Relaxed structures: SrMg2Ag4

Films of SrMg2Ag4 with (100) faces were cut to different thicknesses. Each has the bulk's composition, and bare surfaces. Indices refer to the conventional cell of the ordered crystal (I4/mmm). The in-plane lattice was held at the bulk's, and all atoms relaxed.

The (100) surface of SrMg2Ag4 (I4/mmm), 3.6 Å film, relaxed in r2SCAN:
7
Lattice="7.2351 0 0 0 5.6928 0 0 0 15.771" pbc="T T F"
Ag 2.219 0 6.528
Ag 5.016 0 6.528
Mg 0 1.399 7.886
Sr 3.618 2.846 7.886
Mg 0 4.294 7.886
Ag 2.219 0 9.243
Ag 5.016 0 9.243

The (100) surface of SrMg2Ag4 (I4/mmm), 3.6 Å film, relaxed in PBEsol:
7
Lattice="7.166 0 0 0 5.6262 0 0 0 15.771" pbc="T T F"
Ag 2.196 0 6.54
Ag 4.97 0 6.54
Mg 0 1.382 7.886
Sr 3.583 2.813 7.886
Mg 0 4.244 7.886
Ag 2.196 0 9.231
Ag 4.97 0 9.231

The (100) surface of SrMg2Ag4 (I4/mmm), 7.2 Å film, relaxed in r2SCAN:
14
Lattice="7.2351 0 0 0 5.6928 0 0 0 19.3541" pbc="T T F"
Ag 2.208 0 6.639
Ag 5.027 0 6.639
Sr 3.618 2.846 7.589
Mg 0 1.41 7.972
Mg 0 4.283 7.972
Ag 2.162 0 9.39
Ag 5.073 0 9.39
Ag 1.455 2.846 9.964
Ag 5.78 2.846 9.964
Mg 3.618 1.437 11.382
Mg 3.618 4.256 11.382
Sr 0 0 11.765
Ag 1.41 2.846 12.715
Ag 5.825 2.846 12.715

The (100) surface of SrMg2Ag4 (I4/mmm), 7.2 Å film, relaxed in PBEsol:
14
Lattice="7.166 0 0 0 5.6262 0 0 0 19.3541" pbc="T T F"
Ag 2.186 0 6.661
Ag 4.98 0 6.661
Sr 3.583 2.813 7.623
Mg 0 1.394 7.973
Mg 0 4.232 7.973
Ag 2.148 0 9.387
Ag 5.018 0 9.387
Ag 1.435 2.813 9.967
Ag 5.731 2.813 9.967
Mg 3.583 1.419 11.382
Mg 3.583 4.207 11.382
Sr 0 0 11.731
Ag 1.397 2.813 12.693
Ag 5.769 2.813 12.693

The (100) surface of SrMg2Ag4 (I4/mmm), 10.7 Å film, relaxed in r2SCAN:
21
Lattice="7.2351 0 0 0 5.6928 0 0 0 22.9372" pbc="T T F"
Ag 2.197 0 6.565
Ag 5.038 0 6.565
Sr 3.618 2.846 7.696
Mg 0 1.405 7.972
Mg 0 4.288 7.972
Ag 2.219 0 9.3
Ag 5.016 0 9.3
Ag 1.432 2.846 10.062
Ag 5.803 2.846 10.062
Sr 0 0 11.469
Mg 3.618 1.423 11.469
Mg 3.618 4.27 11.469
Ag 1.432 2.846 12.875
Ag 5.803 2.846 12.875
Ag 2.219 0 13.638
Ag 5.016 0 13.638
Mg 0 1.405 14.965
Mg 0 4.288 14.965
Sr 3.618 2.846 15.241
Ag 2.197 0 16.372
Ag 5.038 0 16.372

The (100) surface of SrMg2Ag4 (I4/mmm), 10.7 Å film, relaxed in PBEsol:
21
Lattice="7.166 0 0 0 5.6262 0 0 0 22.9372" pbc="T T F"
Ag 2.176 0 6.612
Ag 4.99 0 6.612
Sr 3.583 2.813 7.741
Mg 0 1.39 7.997
Mg 0 4.236 7.997
Ag 2.198 0 9.322
Ag 4.968 0 9.322
Ag 1.416 2.813 10.073
Ag 5.75 2.813 10.073
Sr 0 0 11.469
Mg 3.583 1.407 11.469
Mg 3.583 4.219 11.469
Ag 1.416 2.813 12.864
Ag 5.75 2.813 12.864
Ag 2.198 0 13.615
Ag 4.968 0 13.615
Mg 0 1.39 14.94
Mg 0 4.236 14.94
Sr 3.583 2.813 15.196
Ag 2.176 0 16.325
Ag 4.99 0 16.325

The (100) surface of SrMg2Ag4 (I4/mmm), 14.3 Å film, relaxed in r2SCAN:
28
Lattice="7.2351 0 0 0 5.6928 0 0 0 26.5202" pbc="T T F"
Ag 2.196 0 6.576
Ag 5.039 0 6.576
Sr 3.618 2.846 7.669
Mg 0 1.396 7.991
Mg 0 4.297 7.991
Ag 2.215 0 9.312
Ag 5.02 0 9.312
Ag 1.438 2.846 10.026
Ag 5.797 2.846 10.026
Sr 0 0 11.52
Mg 3.618 1.423 11.457
Mg 3.618 4.27 11.457
Ag 1.389 2.846 12.822
Ag 5.846 2.846 12.822
Ag 2.229 0 13.698
Ag 5.006 0 13.698
Sr 3.618 2.846 15
Mg 0 1.423 15.064
Mg 0 4.27 15.064
Ag 2.179 0 16.494
Ag 5.056 0 16.494
Ag 1.403 2.846 17.208
Ag 5.832 2.846 17.208
Mg 3.618 1.45 18.529
Mg 3.618 4.243 18.529
Sr 0 0 18.851
Ag 1.422 2.846 19.944
Ag 5.813 2.846 19.944

The (100) surface of SrMg2Ag4 (I4/mmm), 14.3 Å film, relaxed in PBEsol:
28
Lattice="7.166 0 0 0 5.6262 0 0 0 26.5202" pbc="T T F"
Ag 2.174 0 6.637
Ag 4.992 0 6.637
Sr 3.583 2.813 7.735
Mg 0 1.381 8.03
Mg 0 4.245 8.03
Ag 2.194 0 9.35
Ag 4.972 0 9.35
Ag 1.421 2.813 10.058
Ag 5.745 2.813 10.058
Sr 0 0 11.533
Mg 3.583 1.407 11.48
Mg 3.583 4.219 11.48
Ag 1.377 2.813 12.83
Ag 5.789 2.813 12.83
Ag 2.206 0 13.69
Ag 4.96 0 13.69
Mg 0 1.406 15.04
Sr 3.583 2.813 14.988
Mg 0 4.22 15.04
Ag 2.162 0 16.463
Ag 5.004 0 16.463
Ag 1.389 2.813 17.17
Ag 5.777 2.813 17.17
Mg 3.583 1.432 18.49
Mg 3.583 4.194 18.49
Sr 0 0 18.785
Ag 1.409 2.813 19.883
Ag 5.757 2.813 19.883
